Orthorhombic Mn2Ir5GeP2 from first principles

The starting structure is that of Mg2Ir5B2Ge (P4/mbm), with Mg replaced by Mn, and B replaced by P.

VASP relaxed the atoms and the lattice in PBE, with PBE PAW potentials (P, Mn_pv, Ge_d, Ir), a 520 eV cutoff, Gaussian smearing of 0.1 eV and 3×3×8 k-points along the computed cell's own vectors. The spins are collinear and spin–orbit coupling is left out, so no moment has an orbital part. An atom's moment is the part within a sphere round it, so the atoms' moments needn't add up to the cell's. In a test, such moments on V to Ni lay typically 0.2 to 0.4 μB from measured ordered moments. In a test, a search of spin orders like the one below ended with antiparallel spins for three in four known antiferromagnets, and with parallel ones for seven in eight ferromagnets.

Computing times, on virtual CPUs of a shared Intel Xeon server
Method | k-points | Work | Runs | Total CPU time
PBE (VASP) | 3×3×8 | 1 cell of 20 atoms, relaxed | 7 | 3 h
A total includes any relaxation, mostly from another method's geometry, and further runs for band edges, spin states, other properties or references, whose cells and meshes can differ.

A machine-learned potential finds that the relaxed structure, once disturbed, distorts and gains about 41 meV per atom or more. The atoms moved far, or the cell changed much in shape, as it relaxed. So its bonds may not be those of the starting structure. The relaxed crystal lies within 0.1 Å of the higher symmetry P4/mbm. In a test of crystals so near a higher symmetry, about one in twenty had stopped over 1 meV per atom short of its minimum. The PBE formation energy is against the pure elements, each relaxed by the same method, and has no fitted corrections. In a test on known compounds, such values lay typically 0.05 eV per atom from measured enthalpies, and over 0.18 in one case of ten. It doesn't show whether the crystal is stable against other compounds.

The crystal is orthorhombic (Pbam). Its 20-atom cell in JSON:
{"lattice_angstrom": [[9.0955, 0.0, 0.0], [0.0, 9.1734, 0.0], [0.0, 0.0, 3.4985]], "species": ["P", "P", "P", "P", "Mn", "Mn", "Mn", "Mn", "Ge", "Ge", "Ir", "Ir", "Ir", "Ir", "Ir", "Ir", "Ir", "Ir", "Ir", "Ir"], "fractional": [[0.132, 0.6298, 0.0], [0.868, 0.3702, 0.0], [0.368, 0.1298, 0.0], [0.632, 0.8702, 0.0], [0.3315, 0.8275, 0.0], [0.6685, 0.1725, 0.0], [0.1685, 0.3275, 0.0], [0.8315, 0.6725, 0.0], [0.5, 0.5, 0.0], [0.0, 0.0, 0.0], [0.0, 0.5, 0.5], [0.5, 0.0, 0.5], [0.5769, 0.7052, 0.5], [0.4231, 0.2948, 0.5], [0.9231, 0.2052, 0.5], [0.0769, 0.7948, 0.5], [0.7028, 0.4247, 0.5], [0.2972, 0.5753, 0.5], [0.2028, 0.0753, 0.5], [0.7972, 0.9247, 0.5]]}

Spin moments in μB, in the same order of atoms:
PBE: −0.01 0.01 −0.01 0.01 3.86 −3.86 3.86 −3.86 0.00 0.00 0.00 0.00 −0.03 0.03 −0.03 0.03 −0.12 0.12 0.12 −0.12

Property | Method and value
Net spin moment of the 20-atom cell | PBE gives 0.00 μB
Formation energy | PBE gives −0.184 eV/atom
Volume | PBE gives 14.60 Å³ per atom

In PBE the state given has antiparallel spins that cancel, and no gap or one of under 0.1 eV. Its spins started with sizes of 4 μB on Mn. The crystal was first relaxed from a start with parallel spins, and two other patterns of signs were then tried at that geometry. The lower lay 49 meV per atom of Mn below the first state, so it was relaxed in its turn and is the one given. The first had parallel spins, with a net moment of 17.01 μB for this cell. An order that wasn't tried may lie lower. The relaxation kept the symmetry of the atoms and their starting spins. Any distortions of under 0.02 Å were then averaged out. The crystal started in the space group P4/mbm and ended in Pbam. That change may belong to this one state at 0 K, and need not be seen in a sample.